Relaxed structures: Sn4SiGe3

In Sn4SiGe3, every Sn atom was replaced by Pd, Pt or Pb. Each began in the structure of Sn4SiGe3, and the atoms and the lattice relaxed within its symmetry.

Sn4SiGe3 (R3m), relaxed in optB88-vdW (VASP):
{"group": "R3m", "cell": {"a": 4.366, "c": 43.268}, "sites": [["Ge", "3a", 0, 0, 0.505], ["Ge", "3a", 0, 0, 0.563], ["Ge", "3a", 0, 0, 0.9944], ["Si", "3a", 0, 0, 0.3119], ["Sn", "3a", 0, 0, 0.0568], ["Sn", "3a", 0, 0, 0.2508], ["Sn", "3a", 0, 0, 0.751], ["Sn", "3a", 0, 0, 0.8171]]}

Sn4SiGe3 (R3m), relaxed in r2SCAN+rVV10 (VASP):
{"group": "R3m", "cell": {"a": 4.292, "c": 42.468}, "sites": [["Ge", "3a", 0, 0, 0.0053], ["Ge", "3a", 0, 0, 0.4373], ["Ge", "3a", 0, 0, 0.4951], ["Si", "3a", 0, 0, 0.688], ["Sn", "3a", 0, 0, 0.1829], ["Sn", "3a", 0, 0, 0.2491], ["Sn", "3a", 0, 0, 0.7494], ["Sn", "3a", 0, 0, 0.943]]}

Sn4SiGe3 (R3m), relaxed in HSEsol (our DFT code):
{"group": "R3m", "cell": {"a": 4.267, "c": 42.063}, "sites": [["Ge", "3a", 0, 0, 0.5048], ["Ge", "3a", 0, 0, 0.5628], ["Ge", "3a", 0, 0, 0.9947], ["Si", "3a", 0, 0, 0.3121], ["Sn", "3a", 0, 0, 0.0572], ["Sn", "3a", 0, 0, 0.2506], ["Sn", "3a", 0, 0, 0.7508], ["Sn", "3a", 0, 0, 0.8171]]}

Sn4SiGe3 (R3m), relaxed in LDA (CP2K):
{"group": "R3m", "cell": {"a": 4.231, "c": 41.704}, "sites": [["Ge", "3a", 0, 0, 0.5046], ["Ge", "3a", 0, 0, 0.5628], ["Ge", "3a", 0, 0, 0.9949], ["Si", "3a", 0, 0, 0.3121], ["Sn", "3a", 0, 0, 0.0575], ["Sn", "3a", 0, 0, 0.2506], ["Sn", "3a", 0, 0, 0.7506], ["Sn", "3a", 0, 0, 0.8169]]}

Pb4SiGe3 (R3m), unstable to distortion according to a learned potential, relaxed in optB88-vdW (VASP):
{"group": "R3m", "cell": {"a": 4.015, "c": 53.503}, "sites": [["Ge", "3a", 0, 0, 0.5164], ["Ge", "3a", 0, 0, 0.5621], ["Ge", "3a", 0, 0, 0.9886], ["Pb", "3a", 0, 0, 0.0429], ["Pb", "3a", 0, 0, 0.2556], ["Pb", "3a", 0, 0, 0.7578], ["Pb", "3a", 0, 0, 0.8194], ["Si", "3a", 0, 0, 0.3071]]}

Pb4SiGe3 (R3m), unstable to distortion according to a learned potential, relaxed in r2SCAN+rVV10 (VASP):
{"group": "R3m", "cell": {"a": 3.965, "c": 52.406}, "sites": [["Ge", "3a", 0, 0, 0.0121], ["Ge", "3a", 0, 0, 0.4378], ["Ge", "3a", 0, 0, 0.4833], ["Pb", "3a", 0, 0, 0.1795], ["Pb", "3a", 0, 0, 0.2412], ["Pb", "3a", 0, 0, 0.7449], ["Pb", "3a", 0, 0, 0.9578], ["Si", "3a", 0, 0, 0.6933]]}

Pb4SiGe3 (R3m), unstable to distortion according to a learned potential, relaxed in HSEsol (our DFT code):
{"group": "R3m", "cell": {"a": 3.938, "c": 51.975}, "sites": [["Ge", "3a", 0, 0, 0.0126], ["Ge", "3a", 0, 0, 0.4378], ["Ge", "3a", 0, 0, 0.4839], ["Pb", "3a", 0, 0, 0.1788], ["Pb", "3a", 0, 0, 0.2391], ["Pb", "3a", 0, 0, 0.7452], ["Pb", "3a", 0, 0, 0.9585], ["Si", "3a", 0, 0, 0.6941]]}

Pb4SiGe3 (R3m), unstable to distortion according to a learned potential, relaxed in HSE06 (our DFT code):
{"group": "R3m", "cell": {"a": 3.995, "c": 52.363}, "sites": [["Ge", "3a", 0, 0, 0.0129], ["Ge", "3a", 0, 0, 0.4376], ["Ge", "3a", 0, 0, 0.4837], ["Pb", "3a", 0, 0, 0.1783], ["Pb", "3a", 0, 0, 0.2391], ["Pb", "3a", 0, 0, 0.7455], ["Pb", "3a", 0, 0, 0.9586], ["Si", "3a", 0, 0, 0.6943]]}

Pb4SiGe3 (R3m), unstable to distortion according to a learned potential, relaxed in LDA (CP2K):
{"group": "R3m", "cell": {"a": 3.923, "c": 50.527}, "sites": [["Ge", "3a", 0, 0, 0.0118], ["Ge", "3a", 0, 0, 0.4372], ["Ge", "3a", 0, 0, 0.4841], ["Pb", "3a", 0, 0, 0.1792], ["Pb", "3a", 0, 0, 0.2413], ["Pb", "3a", 0, 0, 0.7456], ["Pb", "3a", 0, 0, 0.9572], ["Si", "3a", 0, 0, 0.6936]]}

Pt4SiGe3 (R3m), held on the lattice of Sn4SiGe3, relaxed in optB88-vdW (VASP) (doubtful: a control may not isolate what it is meant to, or may not be quite as described):
{"group": "R3m", "cell": {"a": 4.365, "c": 43.266}, "sites": [["Ge", "3a", 0, 0, 0.4396], ["Ge", "3a", 0, 0, 0.6229], ["Ge", "3a", 0, 0, 0.9885], ["Pt", "3a", 0, 0, 0.054], ["Pt", "3a", 0, 0, 0.3198], ["Pt", "3a", 0, 0, 0.6889], ["Pt", "3a", 0, 0, 0.7586], ["Si", "3a", 0, 0, 0.3776]]}
